Relaxed structures: CoPtCu4

Films of CoPtCu4 with (10-10) faces were cut to different thicknesses. Each has the bulk's composition, and bare surfaces. The in-plane lattice was held at the bulk's, and all atoms relaxed.

CoPtCu4 (P-3m1), spin-polarized, relaxed in PBEsol:
{"group": "P-3m1", "cell": {"a": 2.591, "c": 12.43}, "sites": [["Co", "1a", 0, 0, 0], ["Cu", "2d", "1/3", "2/3", 0.1607], ["Cu", "2d", "1/3", "2/3", 0.6776], ["Pt", "1b", 0, 0, 0.5]]}

The (10-10) surface of CoPtCu4 (P-3m1), 4.5 Å film, spin-polarized, relaxed in r2SCAN:
12
Lattice="2.6041 0 0 0 12.5664 0 0 0 16.7392" pbc="T T F"
Cu 0 8.36 6.657
Cu 0 1.963 6.768
Pt 1.302 6.239 7.179
Co 1.302 12.544 7.423
Cu 0 4.12 7.94
Cu 0 10.429 7.877
Cu 1.302 8.446 8.799
Cu 1.302 2.137 8.862
Co 0 0.023 9.316
Pt 0 6.328 9.56
Cu 1.302 10.603 9.971
Cu 1.302 4.207 10.082

The (10-10) surface of CoPtCu4 (P-3m1), 4.5 Å film, spin-polarized, relaxed in PBEsol:
12
Lattice="2.5906 0 0 0 12.4303 0 0 0 16.7392" pbc="T T F"
Cu 0 8.231 6.585
Cu 0 1.905 6.901
Pt 1.295 6.145 7.184
Co 1.295 12.357 7.433
Cu 0 10.306 7.756
Cu 0 4.066 8.006
Cu 1.295 8.364 8.733
Cu 1.295 2.124 8.983
Co 0 0.073 9.306
Pt 0 6.285 9.555
Cu 1.295 10.525 9.838
Cu 1.295 4.2 10.154

The (10-10) surface of CoPtCu4 (P-3m1), 6.7 Å film, spin-polarized, relaxed in r2SCAN:
18
Lattice="2.6041 0 0 0 12.5664 0 0 0 18.9828" pbc="T T F"
Cu 0 8.37 6.644
Cu 0 1.937 6.771
Pt 1.302 6.214 7.115
Co 1.302 12.533 7.511
Cu 0 4.108 7.953
Cu 0 10.452 7.957
Cu 1.302 8.443 8.745
Cu 1.302 2.121 8.837
Co 0 0 9.491
Pt 0 6.283 9.491
Cu 1.302 10.445 10.146
Cu 1.302 4.124 10.238
Cu 0 2.114 11.026
Cu 0 8.458 11.03
Co 1.302 0.033 11.472
Pt 1.302 6.352 11.868
Cu 0 10.63 12.212
Cu 0 4.196 12.339

The (10-10) surface of CoPtCu4 (P-3m1), 6.7 Å film, spin-polarized, relaxed in PBEsol:
18
Lattice="2.5906 0 0 0 12.4303 0 0 0 18.9828" pbc="T T F"
Cu 0 8.269 6.609
Cu 0 1.875 6.837
Pt 1.295 6.131 7.127
Co 1.295 12.366 7.541
Cu 0 10.336 7.905
Cu 0 4.042 7.983
Cu 1.295 8.346 8.714
Cu 1.295 2.078 8.9
Co 0 0 9.491
Pt 0 6.215 9.491
Cu 1.295 10.353 10.083
Cu 1.295 4.085 10.269
Cu 0 8.389 11
Cu 0 2.094 11.077
Co 1.295 0.064 11.442
Pt 1.295 6.299 11.856
Cu 0 10.555 12.146
Cu 0 4.161 12.374

The (10-10) surface of CoPtCu4 (P-3m1), 9.0 Å film, spin-polarized, relaxed in r2SCAN:
24
Lattice="2.6041 0 0 0 12.5664 0 0 0 21.2263" pbc="T T F"
Cu 0 8.343 6.636
Cu 0 1.889 6.809
Pt 1.302 6.176 7.067
Co 1.302 12.511 7.605
Cu 0 4.077 7.944
Cu 0 10.428 7.973
Cu 1.302 8.429 8.723
Cu 1.302 2.105 8.883
Pt 0 6.246 9.438
Co 0 12.543 9.576
Cu 1.302 10.471 10.174
Cu 1.302 4.112 10.277
Cu 0 8.455 10.949
Cu 0 2.096 11.052
Co 1.302 0.024 11.651
Pt 1.302 6.32 11.788
Cu 0 10.461 12.343
Cu 0 4.137 12.503
Cu 1.302 2.139 13.254
Cu 1.302 8.49 13.283
Co 0 0.056 13.621
Pt 0 6.39 14.16
Cu 1.302 10.678 14.417
Cu 1.302 4.223 14.59

The (10-10) surface of CoPtCu4 (P-3m1), 9.0 Å film, spin-polarized, relaxed in PBEsol:
24
Lattice="2.5906 0 0 0 12.4303 0 0 0 21.2263" pbc="T T F"
Cu 0 8.249 6.631
Cu 0 1.819 6.861
Pt 1.295 6.098 7.083
Co 1.295 12.339 7.638
Cu 0 4.008 7.96
Cu 0 10.316 7.961
Cu 1.295 8.331 8.719
Cu 1.295 2.057 8.921
Pt 0 6.171 9.442
Co 0 12.416 9.585
Cu 1.295 10.376 10.15
Cu 1.295 4.057 10.291
Cu 0 8.373 10.935
Cu 0 2.054 11.076
Co 1.295 0.014 11.641
Pt 1.295 6.26 11.784
Cu 0 10.374 12.305
Cu 0 4.099 12.507
Cu 1.295 2.115 13.265
Cu 1.295 8.422 13.266
Co 0 0.091 13.589
Pt 0 6.332 14.144
Cu 1.295 10.611 14.365
Cu 1.295 4.181 14.596
